Crystal record: Ag2Sb (Fm-3m)

This crystal was built from Rh2Sb (Fm-3m) by replacing Rh by Ag.

Method
We optimised the atoms and lattice with plane-wave r2SCAN in our DFT code, keeping the symmetry. We then ran RPA@r2SCAN (VASP) on the result. For comparison we relaxed it with the hybrid HSE06 (our DFT code) and PBEsol (our DFT code).

Computing times, on virtual CPUs of a shared AMD EPYC server
Method | k-points | One run
r2SCAN (our DFT code) | 10×10×10 | 15 s on 1 CPU
r2SCAN (VASP) | 10×10×10 | not given
PBEsol (our DFT code) | 10×10×10 | 10 s on 1 CPU
r2SCAN+D3(BJ)-ATM (our DFT code) | 10×10×10 | 9.3 s on 1 CPU
HSE06 (our DFT code) | 8×8×8 | 26 s on 4 CPUs
RPA@r2SCAN (VASP) | n/a | not given
One run is the wall time to compute the 3-atom cell from scratch, at fixed geometry with those k-points, plus any analysis of its bands, orbitals and charges, which differs between methods. The RPA's time for a cell covers about twenty starts of its program, on the primitive cell and several k-meshes, which count as one run.

A machine-learned potential finds that this structure, once disturbed, distorts and gains at least 10 meV per atom. The RPA's numerical error is about 5 meV per atom in a crystal with a clear gap and 15 in one without, or at times three times that, so it doesn't resolve smaller differences. The Fermi velocity is from interpolated bands, which at times puts it 10 to 20% too low. HSE06 tends to make a metal's bands too wide and its moments too large, so a GGA is often nearer to measurement. The density of states is a broadened average over interpolated bands, and can be 20% or more from the value at the Fermi level itself.

Properties
Property | Method and value
Formation energy (eV/atom) | r2SCAN gives 0.116, HSE06 gives 0.081, PBEsol gives 0.128, RPA@r2SCAN gives 0.166
Volume per atom (Å³) | r2SCAN gives 23.26, HSE06 gives 23.48, PBEsol gives 22.40
Bulk modulus (GPa) | HSE06 gives 63, PBEsol gives 75
Density of states at E_F (states/eV per atom) | r2SCAN gives 0.39, HSE06 gives 0.35, PBEsol gives 0.37
Highest phonon at Γ (cm⁻¹) | HSE06 gives 132, PBEsol gives 143
Mean Fermi velocity (10⁵ m/s) | r2SCAN gives 9.1, HSE06 gives 10.1, PBEsol gives 9.3

It has no band gap in r2SCAN. It has none in HSE06 either.

Stability
At 0 K, PBEsol finds no imaginary vibration at the zone centre, though the machine-learned potential SevenNet-l3i5 finds it unstable, with imaginary vibration in a supercell of 24 atoms (down to 31i cm⁻¹). In r2SCAN it is unstable against its elements.

Structure
The crystal is cubic (Fm-3m). Its primitive cell in extended XYZ format, in Å:
3
Lattice="0 3.2679 3.2679 3.2679 0 3.2679 3.2679 3.2679 0" pbc="T T T"
Ag 1.634 1.634 1.634
Ag 4.902 4.902 4.902
Sb 0 0 0